Orthorhombic SeMoO6 from first principles

SeMoO6 was derived from WMoO6 (Amm2; itself made from MoO3 by substitution) by replacing W by Se.

The geometry is from rev-vdW-DF2 (VASP, 520 eV cutoff) under symmetry constraints.

Computing times, on virtual CPUs of a shared server
Method | k-points | One run
rev-vdW-DF2 (VASP) | 10×10×10 | 1.7 min on 8 CPUs
revTPSS (VASP) | 10×10×10 | 4.4 min on 6 CPUs
One run is the wall time to compute the 8-atom cell from scratch, at fixed geometry with those k-points, plus any analysis of its bands, orbitals and charges, which differs between methods.

A machine-learned potential finds that this structure, once disturbed, distorts and gains at least 139 meV per atom. The density of states is a broadened average over interpolated bands, and can be 20% or more from the value at the Fermi level itself.

The crystal is orthorhombic (Amm2). Its primitive cell in POSCAR format:
SeMoO6
1.0
-3.6749 0 0
0 -3.6788 0
0 1.8394 7.6817
O Mo Se
6 1 1
Direct
0.5 0.9245 0.849
0 0.0707 0.1414
0.5 0.5751 0.1503
0 0.4187 0.8375
0.5 0.2202 0.4404
0 0.7831 0.5661
0 0.892 0.784
0.5 0.1157 0.2313

Formation energy (eV/atom): rev-vdW-DF2 gives −1.102
Volume per atom (Å³): rev-vdW-DF2 gives 12.98
Density of states at E_F (states/eV per atom): rev-vdW-DF2 gives 0.25

It has no band gap in rev-vdW-DF2, and the states at the Fermi level are mainly O p.